Relaxed structures: NbNi2Al3

In NbNi2Al3, every Ni atom was replaced by Ru, Ir or Pt. Each began in the structure of NbNi2Al3, and the atoms and the lattice relaxed within its symmetry.

NbNi2Al3 (P4/mmm), relaxed in PBEsol (VASP):
{"group": "P4/mmm", "cell": {"a": 2.85, "c": 9.765}, "sites": [["Al", "1d", 0.5, 0.5, 0.5], ["Al", "2h", 0.5, 0.5, 0.2065], ["Nb", "1a", 0, 0, 0], ["Ni", "2g", 0, 0, 0.3512]]}

NbNi2Al3 (P4/mmm), relaxed in LDA (GPAW):
{"group": "P4/mmm", "cell": {"a": 2.824, "c": 9.685}, "sites": [["Al", "1d", 0.5, 0.5, 0.5], ["Al", "2h", 0.5, 0.5, 0.207], ["Nb", "1a", 0, 0, 0], ["Ni", "2g", 0, 0, 0.3515]]}

NbNi2Al3 (P4/mmm), relaxed in SCAN (VASP):
{"group": "P4/mmm", "cell": {"a": 2.857, "c": 9.687}, "sites": [["Al", "1d", 0.5, 0.5, 0.5], ["Al", "2h", 0.5, 0.5, 0.2093], ["Nb", "1a", 0, 0, 0], ["Ni", "2g", 0, 0, 0.3531]]}

NbNi2Al3 (P4/mmm), relaxed in rMS-RPBEl (VASP):
{"group": "P4/mmm", "cell": {"a": 2.87, "c": 9.816}, "sites": [["Al", "1d", 0.5, 0.5, 0.5], ["Al", "2h", 0.5, 0.5, 0.2069], ["Nb", "1a", 0, 0, 0], ["Ni", "2g", 0, 0, 0.3516]]}

NbNi2Al3 (P4/mmm), relaxed in HSE06 (VASP):
{"group": "P4/mmm", "cell": {"a": 2.864, "c": 9.707}, "sites": [["Al", "1d", 0.5, 0.5, 0.5], ["Al", "2h", 0.5, 0.5, 0.2069], ["Nb", "1a", 0, 0, 0], ["Ni", "2g", 0, 0, 0.3506]]}

NbNi2Al3 (P4/mmm), relaxed in AM05 (SIESTA):
{"group": "P4/mmm", "cell": {"a": 2.854, "c": 9.763}, "sites": [["Al", "1d", 0.5, 0.5, 0.5], ["Al", "2h", 0.5, 0.5, 0.2057], ["Nb", "1a", 0, 0, 0], ["Ni", "2g", 0, 0, 0.3511]]}

NbRu2Al3 (P4/mmm), relaxed in PBEsol (VASP):
{"group": "P4/mmm", "cell": {"a": 2.97, "c": 9.693}, "sites": [["Al", "1d", 0.5, 0.5, 0.5], ["Al", "2h", 0.5, 0.5, 0.2014], ["Nb", "1a", 0, 0, 0], ["Ru", "2g", 0, 0, 0.3447]]}

NbRu2Al3 (P4/mmm), relaxed in LDA (GPAW):
{"group": "P4/mmm", "cell": {"a": 2.951, "c": 9.625}, "sites": [["Al", "1d", 0.5, 0.5, 0.5], ["Al", "2h", 0.5, 0.5, 0.2009], ["Nb", "1a", 0, 0, 0], ["Ru", "2g", 0, 0, 0.3446]]}

NbRu2Al3 (P4/mmm), relaxed in rMS-RPBEl (VASP):
{"group": "P4/mmm", "cell": {"a": 2.99, "c": 9.747}, "sites": [["Al", "1d", 0.5, 0.5, 0.5], ["Al", "2h", 0.5, 0.5, 0.2024], ["Nb", "1a", 0, 0, 0], ["Ru", "2g", 0, 0, 0.345]]}

NbIr2Al3 (P4/mmm), relaxed in PBEsol (VASP):
{"group": "P4/mmm", "cell": {"a": 2.944, "c": 9.949}, "sites": [["Al", "1d", 0.5, 0.5, 0.5], ["Al", "2h", 0.5, 0.5, 0.1936], ["Ir", "2g", 0, 0, 0.3454], ["Nb", "1a", 0, 0, 0]]}

NbIr2Al3 (P4/mmm), relaxed in LDA (GPAW):
{"group": "P4/mmm", "cell": {"a": 2.924, "c": 9.88}, "sites": [["Al", "1d", 0.5, 0.5, 0.5], ["Al", "2h", 0.5, 0.5, 0.1931], ["Ir", "2g", 0, 0, 0.3452], ["Nb", "1a", 0, 0, 0]]}

NbIr2Al3 (P4/mmm), relaxed in rMS-RPBEl (VASP):
{"group": "P4/mmm", "cell": {"a": 2.954, "c": 10.009}, "sites": [["Al", "1d", 0.5, 0.5, 0.5], ["Al", "2h", 0.5, 0.5, 0.1949], ["Ir", "2g", 0, 0, 0.346], ["Nb", "1a", 0, 0, 0]]}

NbPt2Al3 (P4/mmm), relaxed in PBEsol (VASP):
{"group": "P4/mmm", "cell": {"a": 2.877, "c": 10.867}, "sites": [["Al", "1d", 0.5, 0.5, 0.5], ["Al", "2h", 0.5, 0.5, 0.1853], ["Nb", "1a", 0, 0, 0], ["Pt", "2g", 0, 0, 0.3426]]}

NbPt2Al3 (P4/mmm), relaxed in LDA (GPAW):
{"group": "P4/mmm", "cell": {"a": 2.854, "c": 10.818}, "sites": [["Al", "1d", 0.5, 0.5, 0.5], ["Al", "2h", 0.5, 0.5, 0.1846], ["Nb", "1a", 0, 0, 0], ["Pt", "2g", 0, 0, 0.3423]]}

NbPt2Al3 (P4/mmm), relaxed in SCAN (VASP):
{"group": "P4/mmm", "cell": {"a": 2.882, "c": 10.675}, "sites": [["Al", "1d", 0.5, 0.5, 0.5], ["Al", "2h", 0.5, 0.5, 0.1899], ["Nb", "1a", 0, 0, 0], ["Pt", "2g", 0, 0, 0.3419]]}

NbPt2Al3 (P4/mmm), relaxed in rMS-RPBEl (VASP):
{"group": "P4/mmm", "cell": {"a": 2.894, "c": 10.878}, "sites": [["Al", "1d", 0.5, 0.5, 0.5], ["Al", "2h", 0.5, 0.5, 0.187], ["Nb", "1a", 0, 0, 0], ["Pt", "2g", 0, 0, 0.343]]}

NbPt2Al3 (P4/mmm), relaxed in HSE06 (VASP):
{"group": "P4/mmm", "cell": {"a": 2.886, "c": 10.838}, "sites": [["Al", "1d", 0.5, 0.5, 0.5], ["Al", "2h", 0.5, 0.5, 0.1843], ["Nb", "1a", 0, 0, 0], ["Pt", "2g", 0, 0, 0.342]]}

NbPt2Al3 (P4/mmm), relaxed in AM05 (SIESTA):
{"group": "P4/mmm", "cell": {"a": 2.873, "c": 10.88}, "sites": [["Al", "1d", 0.5, 0.5, 0.5], ["Al", "2h", 0.5, 0.5, 0.1849], ["Nb", "1a", 0, 0, 0], ["Pt", "2g", 0, 0, 0.3426]]}

NbIr2Al3 (P4/mmm), held on the lattice of NbNi2Al3, relaxed in r2SCAN (VASP):
{"group": "P4/mmm", "cell": {"a": 2.86, "c": 9.754}, "sites": [["Al", "1d", 0.5, 0.5, 0.5], ["Al", "2h", 0.5, 0.5, 0.1918], ["Ir", "2g", 0, 0, 0.3444], ["Nb", "1a", 0, 0, 0]]}

NbIr2Al3 (P4/mmm), held on the lattice of NbNi2Al3, relaxed in PBEsol (VASP):
{"group": "P4/mmm", "cell": {"a": 2.85, "c": 9.765}, "sites": [["Al", "1d", 0.5, 0.5, 0.5], ["Al", "2h", 0.5, 0.5, 0.1905], ["Ir", "2g", 0, 0, 0.344], ["Nb", "1a", 0, 0, 0]]}

NbIr2Al3 (P4/mmm), held on the lattice of NbNi2Al3, relaxed in LDA (GPAW):
{"group": "P4/mmm", "cell": {"a": 2.825, "c": 9.685}, "sites": [["Al", "1d", 0.5, 0.5, 0.5], ["Al", "2h", 0.5, 0.5, 0.1898], ["Ir", "2g", 0, 0, 0.3437], ["Nb", "1a", 0, 0, 0]]}

NbIr2Al3 (P4/mmm), held on the lattice of NbNi2Al3, relaxed in rMS-RPBEl (VASP):
{"group": "P4/mmm", "cell": {"a": 2.871, "c": 9.814}, "sites": [["Al", "1d", 0.5, 0.5, 0.5], ["Al", "2h", 0.5, 0.5, 0.192], ["Ir", "2g", 0, 0, 0.3446], ["Nb", "1a", 0, 0, 0]]}
